Relaxed structures from a DFT study of La on Si's site in Si2ON2 (Cmc21)

They can include metastable forms and reference structures, such as a clean host or a free molecule. Learned potentials proposed many of the starting structures, and made any amorphous part.

A periodic cell (LaN32O16Si31, charge -3), relaxed in DD-RSH-CAM:
80
Lattice="8.8846 -5.5009 0 -8.8846 -5.5009 0 0 -5.5009 -9.712" pbc="T T T"
Si 1.566 -10.201 -9.71
La 1.035 -15.188 -9.62
O -4.538 -12.579 -9.645
O -0.024 -9.976 -9.498
N -2.026 -11.716 -8.972
N 2.014 -11.683 -8.962
N 6.969 -11.673 -9.021
N 2.479 -8.968 -8.97
N 6.126 -8.951 -8.952
N -2.499 -8.927 -8.975
N 1.867 -6.301 -8.905
N -5.874 -8.715 -8.831
O -0.319 -4.713 -7.964
Si -1.258 -5.994 -7.427
Si -1.565 -11.846 -7.319
Si 1.607 -11.847 -7.295
Si 2.823 -9.056 -7.289
Si 5.931 -9.096 -7.273
Si -2.75 -8.984 -7.261
Si 1.57 -6.316 -7.282
O 0.02 -12.169 -7.176
Si -5.8 -9.031 -7.228
O 4.366 -9.34 -6.976
O -4.275 -9.346 -6.817
O 0.076 -6.754 -6.801
N -1.853 -10.317 -6.576
N -2.36 -7.497 -6.58
N -2.479 -13.078 -6.546
N 2.505 -13.064 -6.496
N -6.767 -10.32 -6.526
N 1.919 -10.323 -6.543
N 2.513 -7.563 -6.521
N 6.69 -10.366 -6.431
Si -2.835 -7.411 -4.963
Si -1.545 -10.168 -4.893
Si 1.589 -10.176 -4.86
Si -6.011 -7.433 -4.856
Si 2.908 -7.426 -4.886
Si 6.054 -7.44 -4.881
Si -1.607 -4.717 -4.876
Si 1.586 -4.697 -4.91
O -4.428 -7.179 -4.661
O -0.006 -4.482 -4.739
O 0.021 -9.878 -4.618
O 4.484 -7.156 -4.638
N -1.934 -11.683 -4.162
N 1.933 -11.711 -4.163
N -2.476 -8.924 -4.156
N -6.494 -8.915 -4.106
N 2.525 -8.917 -4.145
N 6.481 -8.916 -4.096
N -1.991 -6.191 -4.072
N 2.011 -6.179 -4.091
Si -2.969 -9.083 -2.515
Si 2.927 -9.092 -2.476
Si -7.323 -6.281 -2.478
Si 7.256 -6.286 -2.467
Si -1.593 -6.377 -2.431
Si 1.583 -6.36 -2.434
Si -2.792 -3.574 -2.445
Si 2.752 -3.549 -2.446
O -0.037 -11.91 -2.258
O 4.515 -9.263 -2.271
O -4.555 -9.211 -2.32
O -0.002 -6.647 -2.238
N 2.092 -10.359 -1.881
N -2.339 -10.436 -1.762
N -6.58 -7.606 -1.671
N -2.499 -7.623 -1.682
N 6.565 -7.641 -1.686
N -1.971 -4.872 -1.669
N 1.938 -4.853 -1.671
N 2.461 -7.614 -1.636
O 4.587 -6.85 -0.085
Si 7.21 -4.582 -0.1
Si -2.982 -7.459 -0.024
Si 3.076 -7.338 -0.002
Si -1.616 -4.707 -0.001
Si -2.776 -1.886 -0.042
Si 2.757 -1.907 -0.009

A periodic cell (LaN32O16Si31, charge -4, net moment 1 μB), relaxed in DD-RSH-CAM:
80
Lattice="8.8846 -5.5009 0 -8.8846 -5.5009 0 0 -5.5009 -9.712" pbc="T T T"
O 4.512 -12.605 -9.671
Si -1.52 -10.178 -9.657
Si 1.662 -10.232 -9.691
Si 2.818 -7.43 -9.707
Si -2.974 -12.866 -9.645
O -4.513 -12.461 -9.5
Si 7.035 -10.137 -9.479
O 0.072 -9.966 -9.48
N 1.816 -6.313 -9.007
N 2.641 -14.404 -8.95
N -1.969 -11.675 -8.902
N 2.026 -11.728 -8.944
N 2.575 -8.998 -8.94
N -2.406 -8.912 -8.907
N 6.008 -8.904 -8.894
O -0.493 -15.188 -8.815
N 6.774 -11.685 -8.827
Si 1.554 -6.33 -7.369
Si 1.631 -11.852 -7.253
Si -5.957 -9.109 -7.342
Si -1.552 -11.783 -7.215
Si -2.797 -9.097 -7.21
Si 2.815 -9.127 -7.217
Si 5.923 -9.027 -7.184
Si -1.592 -6.294 -7.216
O 0.029 -12.109 -7.089
O -4.38 -9.332 -7.027
O -0.024 -6.512 -7.002
O 4.389 -9.287 -6.849
N -2.438 -13.062 -6.48
N -6.826 -10.38 -6.543
N 2.057 -10.43 -6.472
N 6.824 -10.315 -6.451
N -6.39 -7.651 -6.52
N 2.414 -7.594 -6.532
N -1.987 -10.352 -6.433
N -2.415 -7.587 -6.445
O 0.076 -9.442 -5.443
Si -5.967 -7.497 -4.881
Si 2.876 -7.5 -4.888
Si 1.65 -4.745 -4.891
Si -2.797 -7.456 -4.788
Si 6.068 -7.363 -4.812
Si -1.538 -4.658 -4.834
Si 1.345 -10.19 -4.679
Si -1.222 -10.086 -4.67
O 4.461 -7.191 -4.667
O 0.062 -4.47 -4.696
O -4.386 -7.24 -4.622
N 1.988 -11.799 -4.17
N -1.927 -11.631 -4.086
N -6.329 -9.017 -4.1
N 2.524 -8.98 -4.131
N 6.571 -8.855 -4.068
N 2.009 -6.232 -4.087
N -2.312 -8.876 -3.98
N -1.968 -6.135 -4.032
N 0.034 -10.365 -3.298
Si -1.155 -11.626 -2.529
Si 3.046 -9.229 -2.512
Si -7.259 -6.419 -2.497
Si 1.626 -6.387 -2.424
Si -1.557 -6.301 -2.374
Si 2.971 -3.639 -2.43
Si -2.663 -3.437 -2.397
O 4.643 -9.202 -2.293
Si -2.753 -9.078 -2.348
O -4.33 -9.439 -2.229
O 0.025 -6.623 -2.198
O 0.137 -1.54 -2.084
N -6.268 -7.657 -1.696
N 2.447 -7.68 -1.661
N 2.05 -4.892 -1.659
N -2.468 -7.538 -1.58
N 6.609 -7.476 -1.648
N -1.886 -4.791 -1.621
N -1.865 -10.279 -1.48
La 0.981 -9.853 -0.705
Si 2.952 -7.475 -0.001
Si -2.798 -1.928 -0.039

A periodic cell (LaN32O16Si31, charge -5), relaxed in DD-RSH-CAM:
80
Lattice="8.8846 -5.5009 0 -8.8846 -5.5009 0 0 -5.5009 -9.712" pbc="T T T"
Si 2.951 -12.971 -9.7
Si -2.975 -12.868 -9.652
Si -1.526 -10.169 -9.663
Si 1.66 -10.239 -9.677
Si 2.812 -7.448 -9.696
O 4.514 -12.575 -9.644
O -4.513 -12.472 -9.489
Si 7.077 -10.125 -9.491
O 0.066 -9.964 -9.474
N 1.815 -6.339 -8.984
N 2.678 -14.401 -8.933
N -1.972 -11.669 -8.911
N 2.017 -11.73 -8.923
N 2.572 -9.015 -8.915
N -2.413 -8.902 -8.912
N 6.017 -8.907 -8.905
O -0.472 -15.159 -8.817
N 6.797 -11.675 -8.832
Si 1.56 -6.334 -7.355
Si -5.953 -9.103 -7.329
Si 1.628 -11.855 -7.232
Si -1.556 -11.774 -7.222
Si -2.798 -9.08 -7.214
Si 2.806 -9.139 -7.195
Si 5.921 -9.023 -7.198
Si -1.583 -6.28 -7.221
O 0.02 -12.106 -7.084
O -4.374 -9.317 -6.996
O -0.021 -6.498 -6.977
O 4.39 -9.29 -6.853
N -2.453 -13.051 -6.499
N -6.809 -10.386 -6.532
N -1.977 -10.334 -6.455
N 6.828 -10.303 -6.456
N -6.405 -7.657 -6.494
N -2.414 -7.569 -6.45
N 2.404 -7.605 -6.516
N 2.06 -10.442 -6.447
O 0.085 -9.427 -5.439
Si 2.859 -7.511 -4.871
Si 1.661 -4.744 -4.885
Si -5.988 -7.481 -4.849
Si -2.809 -7.441 -4.793
Si 6.053 -7.356 -4.827
Si -1.53 -4.645 -4.841
Si -1.227 -10.073 -4.679
O 4.448 -7.203 -4.685
O 0.07 -4.474 -4.708
Si 1.329 -10.201 -4.623
O -4.394 -7.228 -4.63
N 1.994 -11.793 -4.118
N -1.985 -11.607 -4.106
N -6.319 -9.025 -4.09
N 2.507 -8.973 -4.108
N 6.598 -8.834 -4.082
N 2.007 -6.228 -4.076
N -2.321 -8.858 -3.994
N -1.973 -6.12 -4.038
N -0.035 -10.363 -3.333
Si -1.14 -11.66 -2.586
Si 3.077 -9.22 -2.48
Si -2.743 -9.093 -2.358
Si -7.298 -6.483 -2.408
Si 1.625 -6.387 -2.412
Si -1.563 -6.298 -2.38
Si 2.98 -3.675 -2.421
Si -2.63 -3.409 -2.407
O 4.684 -9.126 -2.341
O 0.078 -1.725 -2.331
O -4.316 -9.475 -2.244
O 0.017 -6.626 -2.208
N -6.273 -7.732 -1.661
N 2.472 -7.633 -1.647
N -2.481 -7.537 -1.591
N 6.616 -7.458 -1.636
N 2.041 -4.901 -1.644
N -1.881 -4.783 -1.628
N -1.849 -10.284 -1.491
La 1.02 -9.863 -0.774
Si -2.8 -1.907 -0.039

A periodic cell (LaN32O16Si31, net moment 1 μB), relaxed in DD-RSH-CAM:
80
Lattice="8.8846 -5.5009 0 -8.8846 -5.5009 0 0 -5.5009 -9.712" pbc="T T T"
Si -1.545 -10.208 -9.685
O -4.601 -12.491 -9.611
Si 6.835 -10.146 -9.614
O 0.034 -10.003 -9.472
O -0.899 -14.729 -8.978
N 2.046 -11.729 -8.967
N 2.532 -9.003 -8.982
N 1.758 -6.337 -8.967
N -2.039 -11.69 -8.925
N 6.868 -11.664 -8.893
N -2.426 -8.934 -8.916
N 5.88 -8.89 -8.908
N -6.084 -8.849 -8.899
Si 1.617 -11.891 -7.309
Si -1.538 -11.842 -7.281
Si -5.888 -9.099 -7.284
Si 2.803 -9.09 -7.29
Si 1.553 -6.341 -7.326
O 0.028 -12.176 -7.159
Si -2.802 -9.086 -7.236
Si -1.592 -6.286 -7.228
Si 5.89 -9.035 -7.149
O -0.033 -6.498 -6.98
O -4.339 -9.406 -6.92
O 4.352 -9.337 -6.885
N -6.85 -10.356 -6.565
N 1.932 -10.369 -6.56
N -2.455 -13.056 -6.489
N 2.524 -13.119 -6.528
N -1.864 -10.33 -6.501
N 6.822 -10.307 -6.486
N -2.445 -7.574 -6.489
N 2.423 -7.598 -6.537
Si 1.625 -10.224 -4.88
Si -6.007 -7.51 -4.883
Si 2.914 -7.461 -4.907
Si 1.614 -4.753 -4.905
Si -1.547 -4.68 -4.853
Si -1.495 -10.157 -4.832
Si -2.864 -7.428 -4.835
Si 6.072 -7.388 -4.815
O 4.489 -7.136 -4.667
O 0.035 -4.487 -4.7
O 0.068 -9.868 -4.595
O -4.439 -7.211 -4.609
N 1.911 -11.79 -4.212
N 2.603 -8.98 -4.185
N -6.4 -9.007 -4.121
N -2.413 -8.912 -4.062
N 6.551 -8.874 -4.079
N -1.996 -6.156 -4.069
N 1.998 -6.245 -4.105
N -1.912 -11.64 -4.04
Si 3.053 -9.116 -2.534
Si -7.182 -6.351 -2.525
Si 2.829 -3.649 -2.453
Si -2.91 -9.044 -2.432
Si 1.583 -6.422 -2.446
Si -1.57 -6.34 -2.417
Si 7.397 -6.248 -2.378
Si -2.685 -3.523 -2.421
O 4.626 -9.096 -2.256
O -4.466 -9.353 -2.238
O -0.006 -6.698 -2.238
O 0.104 -11.734 -2.137
N 2.394 -10.486 -1.935
N -6.531 -7.699 -1.699
N 2.42 -7.715 -1.653
N 1.983 -4.93 -1.681
N -2.065 -10.302 -1.588
N -2.52 -7.559 -1.638
N 6.697 -7.593 -1.611
N -1.915 -4.842 -1.642
La 1.041 -9.825 -0.25
Si 3.016 -7.435 -0.019
Si -3.055 -7.309 -0.022
O 4.569 -7.015 -0.042
Si 1.619 -4.752 -0.009
Si -2.779 -1.959 -0.011
Si 2.722 -1.941 -0.026

A periodic cell (LaN32O16Si31, charge +2, net moment 3 μB), relaxed in HSE06:
80
Lattice="8.8846 -5.5009 0 -8.8846 -5.5009 0 0 -5.5009 -9.712" pbc="T T T"
Si -2.781 -7.496 -9.679
Si -2.968 -12.898 -9.649
O 4.523 -12.657 -9.633
O -4.518 -12.416 -9.592
Si -1.515 -10.229 -9.644
Si 6.996 -10.168 -9.493
O 0.054 -9.917 -9.398
O -0.409 -15.146 -9.145
N 2.532 -14.404 -8.998
N 1.97 -11.749 -8.986
N 2.569 -8.99 -8.971
N 1.82 -6.299 -9.021
N -1.95 -11.73 -8.903
N -2.427 -8.977 -8.906
N 5.988 -8.936 -8.876
N 6.817 -11.714 -8.846
Si 1.575 -11.868 -7.292
Si -5.986 -9.106 -7.306
Si 2.832 -9.086 -7.264
Si 1.519 -6.323 -7.317
Si -1.557 -11.87 -7.231
Si -2.833 -9.118 -7.24
Si 5.892 -9.073 -7.163
Si -1.613 -6.341 -7.212
O 0.015 -12.221 -7.053
O -4.42 -9.461 -7.113
O -0.035 -6.654 -7.028
O 4.352 -9.406 -6.803
N 2.534 -13.093 -6.557
N -6.926 -10.333 -6.581
N 1.874 -10.334 -6.557
N 2.472 -7.557 -6.555
N -2.499 -13.076 -6.462
N -1.899 -10.346 -6.465
N 6.866 -10.332 -6.482
N -2.492 -7.617 -6.461
Si 1.592 -10.197 -4.874
Si -5.989 -7.466 -4.888
Si 2.923 -7.417 -4.916
Si 1.59 -4.698 -4.911
Si -1.532 -10.166 -4.8
Si -2.864 -7.436 -4.805
Si 6.063 -7.409 -4.789
Si -1.553 -4.682 -4.844
O -4.438 -7.13 -4.56
O 4.479 -7.11 -4.562
O 0.027 -4.411 -4.636
O 0.045 -9.807 -4.473
N 1.913 -11.746 -4.164
N 2.596 -8.96 -4.164
N -6.374 -8.971 -4.136
N 6.509 -8.904 -4.053
N -1.949 -6.182 -4.053
N 1.986 -6.198 -4.144
N -1.905 -11.662 -4.015
N -2.454 -8.931 -4.021
Si 3.168 -9.043 -2.554
Si -7.222 -6.375 -2.474
Si 1.633 -6.329 -2.495
Si 2.846 -3.622 -2.467
Si -2.917 -9.077 -2.38
Si -1.552 -6.346 -2.403
Si -2.635 -3.561 -2.386
Si 7.355 -6.265 -2.347
O -4.474 -9.384 -2.161
O 0.054 -6.776 -2.212
O 0.087 -11.7 -2.099
O 4.669 -9.278 -2.124
N 2.29 -10.373 -1.96
N -6.468 -7.657 -1.686
N 2.519 -7.619 -1.731
N 1.947 -4.865 -1.687
N -2.407 -7.615 -1.583
N 6.654 -7.602 -1.589
N -1.818 -4.856 -1.622
N -2.013 -10.295 -1.545
La 0.349 -9.08 -1.317
Si 2.963 -7.405 -0.047
Si 1.609 -4.714 -0.001
Si 2.855 -1.968 -0.029

A periodic cell (LaN32O16Si31, charge -2, net moment 1 μB), relaxed in HSE06:
80
Lattice="8.8846 -5.5009 0 -8.8846 -5.5009 0 0 -5.5009 -9.712" pbc="T T T"
Si -2.999 -12.91 -9.705
Si -1.592 -10.193 -9.696
O -4.548 -12.478 -9.574
Si 7.146 -10.125 -9.551
O -0.006 -9.898 -9.462
N -1.991 -11.706 -8.954
N 1.964 -11.707 -8.992
N 6.824 -11.725 -8.967
N 2.527 -8.969 -9.005
N -2.534 -8.95 -8.967
N 1.78 -6.275 -8.996
N 6.087 -8.911 -8.908
N -6.032 -8.804 -8.904
O 8.344 -10.175 -8.256
Si 1.56 -6.307 -7.351
Si -1.396 -6.08 -7.386
Si 1.596 -11.86 -7.31
Si -1.561 -11.829 -7.289
Si -5.86 -9.065 -7.286
Si 2.817 -9.06 -7.313
Si -2.774 -8.998 -7.251
Si 5.907 -9.053 -7.208
O 0.013 -12.218 -7.122
O -4.315 -9.388 -6.871
O 4.35 -9.377 -6.914
O 0.04 -6.664 -6.851
N -6.84 -10.316 -6.573
N 1.888 -10.32 -6.579
N -2.389 -7.492 -6.555
N 2.51 -7.543 -6.573
N 2.543 -13.069 -6.545
N -2.507 -13.034 -6.51
N -1.837 -10.292 -6.543
N 6.722 -10.333 -6.416
Si 1.609 -10.191 -4.883
Si -1.513 -10.135 -4.856
Si -5.992 -7.461 -4.891
Si -2.832 -7.396 -4.915
Si 2.916 -7.421 -4.923
Si -1.587 -4.683 -4.85
Si 1.594 -4.71 -4.925
Si 6.059 -7.384 -4.832
O 0.013 -4.411 -4.689
O 0.056 -9.803 -4.574
O -4.424 -7.129 -4.621
O 4.479 -7.064 -4.606
N 1.889 -11.763 -4.22
N 2.607 -8.949 -4.206
N -1.889 -11.646 -4.097
N -6.398 -8.968 -4.139
N -2.458 -8.905 -4.108
N 6.489 -8.88 -4.088
N -1.964 -6.169 -4.06
N 1.962 -6.216 -4.126
Si 2.996 -9.109 -2.533
Si 1.563 -6.391 -2.461
Si -7.244 -6.337 -2.518
Si 2.826 -3.616 -2.465
Si -2.904 -9.084 -2.445
Si -1.592 -6.366 -2.411
Si 7.338 -6.257 -2.401
Si -2.738 -3.55 -2.434
O -4.483 -9.39 -2.252
O 0.048 -11.91 -2.15
O 4.57 -9.243 -2.224
O -0.013 -6.736 -2.196
N 2.221 -10.419 -1.942
N 2.426 -7.669 -1.68
N -6.479 -7.647 -1.714
N -2.534 -7.584 -1.652
N 6.583 -7.604 -1.667
N 1.926 -4.881 -1.703
N -1.91 -4.846 -1.664
N -2.084 -10.334 -1.638
La 0.969 -9.678 -0.198
O 4.511 -6.898 -0.099
Si 2.993 -7.387 -0.035
Si 1.577 -4.697 -0.021
Si -2.853 -1.94 -0.049
Si 2.757 -1.885 -0.03

A periodic cell (LaN32O16Si31, charge +2, net moment 1 μB), relaxed in DD-RSH-CAM:
80
Lattice="8.8846 -5.5009 0 -8.8846 -5.5009 0 0 -5.5009 -9.712" pbc="T T T"
Si -2.899 -12.925 -9.681
O 4.463 -12.597 -9.703
O -4.441 -12.533 -9.693
Si -1.599 -10.203 -9.677
Si -2.824 -7.474 -9.7
Si 2.869 -7.274 -9.707
Si 7.076 -10.194 -9.56
Si 1.548 -10.06 -9.614
O -0.021 -9.866 -9.534
O -0.298 -15.269 -9.387
N -1.952 -11.707 -8.922
N 6.772 -11.701 -8.861
N 2.014 -11.593 -8.935
N -2.502 -8.958 -8.914
N 6.142 -8.936 -8.896
N 2.425 -8.775 -8.896
N -6.107 -10.154 -8.838
N -6.614 -11.423 -8.743
Si -1.523 -11.858 -7.26
Si 1.628 -11.901 -7.276
Si -5.959 -9.349 -7.252
Si -2.827 -9.113 -7.228
Si 5.941 -9.058 -7.206
Si 2.824 -9.044 -7.229
O -0.023 -6.61 -7.171
Si -1.604 -6.332 -7.243
Si 1.545 -6.304 -7.205
O 0.05 -12.171 -7.129
O -4.377 -9.44 -6.959
O 4.38 -9.31 -6.931
N -6.376 -7.732 -6.636
N -2.451 -13.073 -6.487
N 1.966 -10.373 -6.53
N -1.861 -10.34 -6.494
N 6.874 -10.332 -6.489
N -2.436 -7.617 -6.473
N 2.394 -7.587 -6.455
N 1.932 -4.883 -6.372
Si 1.649 -10.23 -4.851
Si -6.021 -7.547 -4.929
Si -1.503 -10.194 -4.828
Si -2.872 -7.47 -4.836
Si 2.909 -7.436 -4.85
Si 6.04 -7.407 -4.831
Si -1.608 -4.692 -4.836
Si 1.527 -4.712 -4.773
O -4.455 -7.291 -4.654
O 4.469 -7.105 -4.628
O 0.074 -9.887 -4.497
O -0.039 -4.493 -4.529
N 1.963 -11.793 -4.199
N -1.94 -11.67 -4.055
N 2.583 -8.953 -4.124
N 6.454 -8.903 -4.076
N -2.038 -6.182 -4.058
N 1.984 -6.204 -4.06
N -6.463 -8.971 -4.029
N -2.395 -8.939 -4.036
Si 3.058 -9.145 -2.483
Si -7.229 -6.314 -2.496
Si 1.572 -6.325 -2.468
Si -2.905 -9.079 -2.413
Si -1.623 -6.309 -2.419
Si 7.328 -6.302 -2.396
Si 2.86 -3.554 -2.386
Si -2.737 -3.543 -2.415
O 0.041 -11.769 -2.212
O -4.461 -9.274 -2.19
O 4.588 -9.189 -2.154
O 0 -6.618 -2.213
N 2.155 -10.366 -1.889
N 2.419 -7.623 -1.7
N -2.075 -10.342 -1.595
La 0.234 -9.124 -1.64
N -6.545 -7.62 -1.614
N -2.35 -7.642 -1.611
N 6.599 -7.606 -1.605
N -1.951 -4.845 -1.636
N 2.186 -4.982 -1.508
Si 3.014 -6.717 -0.405

A periodic cell (LaN32O16Si31, charge -2, net moment 1 μB), relaxed in DD-RSH-CAM:
80
Lattice="8.8846 -5.5009 0 -8.8846 -5.5009 0 0 -5.5009 -9.712" pbc="T T T"
Si -2.987 -12.918 -9.71
Si -1.597 -10.201 -9.7
O -4.541 -12.544 -9.606
Si 7.137 -10.142 -9.556
O -0.01 -9.949 -9.5
N 1.991 -11.689 -8.98
N 6.79 -11.729 -8.958
N 2.496 -8.966 -8.985
N -2.511 -8.947 -8.962
N 1.827 -6.285 -8.958
N 2.826 -14.274 -8.876
N -2.011 -11.699 -8.948
N 6.12 -8.905 -8.907
O 8.305 -10.197 -8.265
Si -1.392 -6.076 -7.394
Si 1.6 -11.85 -7.308
Si -1.562 -11.822 -7.292
Si 2.824 -9.057 -7.302
Si -5.867 -9.048 -7.27
Si -2.774 -8.995 -7.25
Si 1.572 -6.314 -7.323
Si 5.924 -9.045 -7.215
O 0.015 -12.156 -7.15
O -4.32 -9.332 -6.892
O 4.366 -9.317 -6.946
O 0.047 -6.64 -6.869
N -6.827 -10.318 -6.556
N 1.926 -10.328 -6.565
N 2.51 -13.071 -6.525
N -2.473 -13.042 -6.503
N -1.871 -10.302 -6.534
N 2.489 -7.559 -6.546
N -2.362 -7.504 -6.546
N 6.73 -10.327 -6.424
Si 1.611 -10.195 -4.882
Si -1.521 -10.15 -4.856
Si -5.992 -7.463 -4.885
Si -2.825 -7.407 -4.915
Si 2.915 -7.428 -4.91
Si -1.586 -4.693 -4.857
Si 1.594 -4.71 -4.914
Si 6.066 -7.397 -4.835
O -4.418 -7.187 -4.656
O 0.011 -4.462 -4.714
O 0.05 -9.871 -4.61
O 4.485 -7.127 -4.639
N 1.928 -11.749 -4.204
N 2.569 -8.939 -4.186
N -1.92 -11.647 -4.087
N -6.428 -8.955 -4.123
N -2.433 -8.905 -4.099
N 6.511 -8.884 -4.085
N -1.991 -6.164 -4.059
N 1.997 -6.202 -4.111
Si 2.982 -9.099 -2.526
Si 1.571 -6.373 -2.455
Si -7.248 -6.328 -2.515
Si 2.824 -3.598 -2.458
Si -2.9 -9.077 -2.444
Si -1.594 -6.352 -2.417
Si 7.33 -6.259 -2.4
Si -2.749 -3.547 -2.44
O -4.483 -9.315 -2.281
O 4.559 -9.194 -2.268
O 0.041 -11.876 -2.186
O -0.01 -6.655 -2.232
N 2.226 -10.418 -1.94
N 2.402 -7.667 -1.666
N -6.508 -7.642 -1.699
N 6.598 -7.614 -1.664
N 1.96 -4.877 -1.687
N -1.953 -4.849 -1.657
N -2.125 -10.353 -1.637
N -2.498 -7.589 -1.648
La 0.981 -9.709 -0.164
O 4.511 -6.963 -0.124
Si -2.849 -1.95 -0.052
Si 2.987 -7.381 -0.029
Si 1.576 -4.698 -0.015
Si 2.763 -1.901 -0.022

A periodic cell (LaN32O16Si31, charge +2, atomic moments summing to 2 μB), relaxed in r2SCAN:
80
Lattice="8.8846 -5.5009 0 -8.8846 -5.5009 0 0 -5.5009 -9.712" pbc="T T T"
Si -2.966 -12.9 -9.65
Si -2.78 -7.499 -9.678
O 4.521 -12.662 -9.627
O -4.516 -12.407 -9.591
Si -1.514 -10.231 -9.644
Si 7.001 -10.166 -9.489
O 0.055 -9.908 -9.388
O -0.405 -15.148 -9.106
N 2.53 -14.413 -9.005
N 1.976 -11.745 -8.989
N 2.568 -8.983 -8.976
N 1.805 -6.306 -9.025
N -1.944 -11.734 -8.903
N -2.433 -8.984 -8.907
N 5.977 -8.941 -8.878
N 6.824 -11.715 -8.847
Si 1.577 -11.869 -7.294
Si -5.992 -9.108 -7.319
Si 2.834 -9.082 -7.266
Si 1.513 -6.318 -7.324
Si -1.554 -11.872 -7.23
Si -2.835 -9.121 -7.24
Si 5.893 -9.073 -7.165
Si -1.619 -6.343 -7.209
O -4.425 -9.472 -7.114
O 0.018 -12.228 -7.047
O -0.039 -6.663 -7.023
O 4.353 -9.412 -6.799
N 2.543 -13.092 -6.561
N -6.937 -10.327 -6.587
N 1.873 -10.33 -6.561
N 2.476 -7.549 -6.563
N -2.504 -13.074 -6.464
N -1.893 -10.345 -6.465
N 6.868 -10.33 -6.482
N -2.505 -7.617 -6.463
Si 1.597 -10.194 -4.872
Si -5.985 -7.468 -4.891
Si 2.926 -7.412 -4.92
Si 1.589 -4.696 -4.914
Si -1.529 -10.164 -4.798
Si -2.866 -7.436 -4.804
Si 6.067 -7.407 -4.788
Si -1.553 -4.681 -4.844
O -4.439 -7.117 -4.552
O 4.482 -7.098 -4.562
O 0.028 -4.399 -4.632
O 0.049 -9.798 -4.467
N 1.908 -11.751 -4.17
N 2.609 -8.958 -4.173
N -6.365 -8.976 -4.143
N 6.503 -8.907 -4.055
N -1.943 -6.185 -4.057
N 1.982 -6.199 -4.149
N -1.894 -11.664 -4.017
N -2.466 -8.936 -4.025
Si 3.165 -9.064 -2.55
Si -7.215 -6.355 -2.468
Si 1.641 -6.329 -2.498
Si 2.847 -3.618 -2.471
Si -2.916 -9.078 -2.379
Si -1.555 -6.345 -2.404
Si -2.635 -3.562 -2.386
Si 7.356 -6.265 -2.345
O -4.474 -9.389 -2.154
O 0.056 -6.763 -2.217
O 0.088 -11.715 -2.094
O 4.672 -9.293 -2.124
N 2.291 -10.373 -1.938
N -6.465 -7.653 -1.693
N 2.529 -7.621 -1.742
N 1.941 -4.858 -1.695
N -2.423 -7.606 -1.589
N 6.65 -7.602 -1.589
N -1.807 -4.852 -1.624
N -2.024 -10.301 -1.539
La 0.337 -9.094 -1.283
Si 2.958 -7.416 -0.054
Si 1.607 -4.712 -0.008
Si 2.854 -1.954 -0.036

A periodic cell (LaN32O16Si31, atomic moments summing to 0.7 μB), relaxed in r2SCAN:
80
Lattice="8.8846 -5.5009 0 -8.8846 -5.5009 0 0 -5.5009 -9.712" pbc="T T T"
Si -2.949 -12.934 -9.665
Si -1.541 -10.24 -9.667
Si -2.839 -7.535 -9.686
O 4.523 -12.525 -9.597
O -4.474 -12.404 -9.541
Si 7.027 -10.265 -9.479
O 0.025 -9.868 -9.445
N 2.525 -14.339 -9
N 1.973 -11.668 -9.014
N 2.542 -8.899 -8.999
N 1.762 -6.324 -9.021
N -1.896 -11.776 -8.929
N -2.51 -9.035 -8.919
N 6.017 -8.986 -8.915
O -0.439 -15.355 -8.848
N -2.05 -6.31 -8.845
Si -6.014 -9.057 -7.39
Si 1.613 -11.828 -7.316
Si 2.823 -9.027 -7.289
Si 1.519 -6.273 -7.327
Si -1.532 -11.89 -7.245
Si -2.878 -9.151 -7.232
Si 5.91 -9.101 -7.192
Si -1.598 -6.38 -7.208
O 0.046 -12.211 -7.07
O -4.452 -9.454 -7.029
O -0.022 -6.665 -6.967
O 4.353 -9.381 -6.865
N 2.574 -13.04 -6.571
N -6.951 -10.28 -6.595
N 1.881 -10.284 -6.585
N 2.488 -7.503 -6.571
N -2.462 -13.112 -6.481
N -1.918 -10.382 -6.481
N 6.829 -10.38 -6.472
N -2.475 -7.659 -6.457
Si 1.619 -10.17 -4.879
Si -5.978 -7.433 -4.903
Si 2.926 -7.393 -4.924
Si 1.597 -4.661 -4.922
Si -1.517 -10.199 -4.813
Si -2.845 -7.474 -4.801
Si 6.064 -7.424 -4.805
Si -1.562 -4.702 -4.843
O 0.047 -9.821 -4.563
O -4.409 -7.134 -4.559
O 4.493 -7.054 -4.619
O 0.017 -4.38 -4.642
N 1.95 -11.715 -4.192
N 2.613 -8.917 -4.204
N -6.354 -8.944 -4.147
N 6.448 -8.942 -4.069
N -1.911 -6.219 -4.059
N 1.987 -6.165 -4.148
N -1.895 -11.693 -4.025
N -2.441 -8.972 -4.024
Si 3.003 -9.097 -2.53
Si -7.237 -6.277 -2.485
Si 1.668 -6.29 -2.485
Si 2.897 -3.555 -2.475
Si -2.846 -9.132 -2.367
Si -1.534 -6.366 -2.401
Si 7.389 -6.351 -2.352
Si -2.764 -3.606 -2.403
O 0.079 -12.108 -2.168
O -4.423 -9.423 -2.164
O 4.549 -9.389 -2.179
O 0.077 -6.721 -2.175
N 1.998 -10.263 -1.912
N 2.564 -7.559 -1.73
N -6.331 -7.549 -1.742
N 1.95 -4.786 -1.713
N -2.395 -7.639 -1.592
N 6.524 -7.634 -1.617
N -1.881 -4.875 -1.638
N -1.909 -10.345 -1.531
La 0.529 -8.906 -0.773
Si 2.869 -1.867 -0.066
Si 2.98 -7.409 -0.01
Si 1.603 -4.65 -0.028
